Relaxed structures: Sb4SeTe5

In Sb4SeTe5, every Sb atom was replaced by Sc, Ga or Bi. Each began in the structure of Sb4SeTe5, and the atoms and the lattice relaxed within its symmetry.

Ga4SeTe5 (Imm2), unstable to distortion according to a learned potential, relaxed in r2SCAN (VASP):
{"group": "Imm2", "cell": {"a": 4.085, "b": 6.004, "c": 21.101}, "sites": [["Ga", "2b", 0, 0.5, 0.1107], ["Ga", "2b", 0, 0.5, 0.2894], ["Ga", "2b", 0, 0.5, 0.7047], ["Ga", "2b", 0, 0.5, 0.9009], ["Se", "2a", 0, 0, 0.6987], ["Te", "2a", 0, 0, 0.1135], ["Te", "2a", 0, 0, 0.2993], ["Te", "2a", 0, 0, 0.5002], ["Te", "2a", 0, 0, 0.8837], ["Te", "2b", 0, 0.5, 0.4989]]}

Ga4SeTe5 (Imm2), held on the lattice of Sb4SeTe5, relaxed in PBEsol (VASP):
{"group": "Imm2", "cell": {"a": 4.328, "b": 6.184, "c": 22.226}, "sites": [["Ga", "2b", 0, 0.5, 0.1302], ["Ga", "2b", 0, 0.5, 0.2948], ["Ga", "2b", 0, 0.5, 0.7034], ["Ga", "2b", 0, 0.5, 0.8995], ["Se", "2a", 0, 0, 0.7042], ["Te", "2a", 0, 0, 0.1034], ["Te", "2a", 0, 0, 0.2932], ["Te", "2a", 0, 0, 0.4869], ["Te", "2a", 0, 0, 0.8898], ["Te", "2b", 0, 0.5, 0.4948]]}

Ga4SeTe5 (Imm2), held on the lattice of Sb4SeTe5, relaxed in r2SCAN (VASP):
{"group": "Imm2", "cell": {"a": 4.334, "b": 6.279, "c": 22.778}, "sites": [["Ga", "2b", 0, 0.5, 0.1273], ["Ga", "2b", 0, 0.5, 0.3035], ["Ga", "2b", 0, 0.5, 0.6998], ["Ga", "2b", 0, 0.5, 0.9096], ["Se", "2a", 0, 0, 0.692], ["Te", "2a", 0, 0, 0.1031], ["Te", "2a", 0, 0, 0.2805], ["Te", "2a", 0, 0, 0.4928], ["Te", "2a", 0, 0, 0.8874], ["Te", "2b", 0, 0.5, 0.5041]]}
